Relaxed structures: WVS4

Sheets with different numbers of (100) layers were taken from layered WVS4, stacked as in the bulk. Indices refer to the conventional cell of the ordered crystal (C2/m). On the hexagonal axes of the simpler crystal in which V and W aren't told apart, (100) is of the type {0001}. Each sheet stands free in vacuum, and its atoms and in-plane lattice relaxed.

A sheet of WVS4 (C2/m), 3 layers, relaxed in PBE+D3(BJ):
18
Lattice="5.4657 0 0 0 3.1507 0 0 0 27.8571" pbc="T T F"
S 3.689 0 6.502
S 0.882 1.575 6.485
W 1.847 0 8.021
V 4.538 1.575 8.024
S 3.689 0 9.527
S 0.882 1.575 9.545
S 1.863 0 12.394
S 4.52 1.575 12.417
V 3.668 0 13.924
W 0.9 1.575 13.921
S 1.861 0 15.448
S 4.523 1.575 15.434
S 3.627 0 18.311
S 0.966 1.575 18.323
V 1.817 0 19.828
W 4.591 1.575 19.833
S 0.969 1.575 21.349
S 3.626 0 21.369

A sheet of WVS4 (C2/m), 4 layers, relaxed in PBE+D3(BJ):
24
Lattice="5.4634 0 0 0 3.1495 0 0 0 33.7507" pbc="T T F"
S 3.688 0 6.497
S 0.882 1.575 6.482
W 1.848 0 8.018
V 4.535 1.575 8.02
S 3.689 0 9.524
S 0.882 1.575 9.541
S 1.86 0 12.393
S 4.515 1.575 12.415
V 3.665 0 13.925
W 0.896 1.575 13.921
S 1.858 0 15.447
S 4.519 1.575 15.434
S 3.627 0 18.304
S 0.967 1.575 18.317
V 1.821 0 19.826
W 4.589 1.575 19.829
S 0.971 1.575 21.336
S 3.626 0 21.357
S 1.797 0 24.226
S 4.604 1.575 24.21
W 3.637 0 25.733
V 0.951 1.575 25.73
S 1.798 0 27.254
S 4.604 1.575 27.269
